Relaxed structures: CoAuCuSn3

In CoAuCuSn3, every Sn atom was replaced by In or Bi. Each began in the structure of CoAuCuSn3, and the atoms and the lattice relaxed within its symmetry.

CoAuCuSn3 (P-3m1), relaxed in PBEsol (VASP):
{"group": "P-3m1", "cell": {"a": 4.068, "c": 15.729}, "sites": [["Au", "1a", 0, 0, 0], ["Au", "1b", 0, 0, 0.5], ["Co", "2c", 0, 0, 0.1682], ["Cu", "2c", 0, 0, 0.3251], ["Sn", "2d", "1/3", "2/3", 0.2404], ["Sn", "2d", "1/3", "2/3", 0.5947], ["Sn", "2d", "1/3", "2/3", 0.9]]}

CoAuCuIn3 (P-3m1), relaxed in PBEsol (VASP):
{"group": "P-3m1", "cell": {"a": 4.155, "c": 15.228}, "sites": [["Au", "1a", 0, 0, 0], ["Au", "1b", 0, 0, 0.5], ["Co", "2c", 0, 0, 0.1705], ["Cu", "2c", 0, 0, 0.3276], ["In", "2d", "1/3", "2/3", 0.2419], ["In", "2d", "1/3", "2/3", 0.5956], ["In", "2d", "1/3", "2/3", 0.8983]]}

CoAuCuBi3 (P-3m1), relaxed in PBEsol (VASP):
{"group": "P-3m1", "cell": {"a": 4.313, "c": 15.853}, "sites": [["Au", "1a", 0, 0, 0], ["Au", "1b", 0, 0, 0.5], ["Bi", "2d", "1/3", "2/3", 0.2422], ["Bi", "2d", "1/3", "2/3", 0.5905], ["Bi", "2d", "1/3", "2/3", 0.9001], ["Co", "2c", 0, 0, 0.1682], ["Cu", "2c", 0, 0, 0.3266]]}

CoAuCuBi3 (P-3m1), held on the lattice of CoAuCuSn3, relaxed in r2SCAN (VASP):
{"group": "P-3m1", "cell": {"a": 4.092, "c": 15.845}, "sites": [["Au", "1a", 0, 0, 0], ["Au", "1b", 0, 0, 0.5], ["Bi", "2d", "1/3", "2/3", 0.2433], ["Bi", "2d", "1/3", "2/3", 0.5932], ["Bi", "2d", "1/3", "2/3", 0.9005], ["Co", "2c", 0, 0, 0.1683], ["Cu", "2c", 0, 0, 0.3263]]}

CoAuCuBi3 (P-3m1), held on the lattice of CoAuCuSn3, relaxed in PBEsol (VASP):
{"group": "P-3m1", "cell": {"a": 4.068, "c": 15.728}, "sites": [["Au", "1a", 0, 0, 0], ["Au", "1b", 0, 0, 0.5], ["Bi", "2d", "1/3", "2/3", 0.2434], ["Bi", "2d", "1/3", "2/3", 0.5935], ["Bi", "2d", "1/3", "2/3", 0.9008], ["Co", "2c", 0, 0, 0.1682], ["Cu", "2c", 0, 0, 0.3264]]}
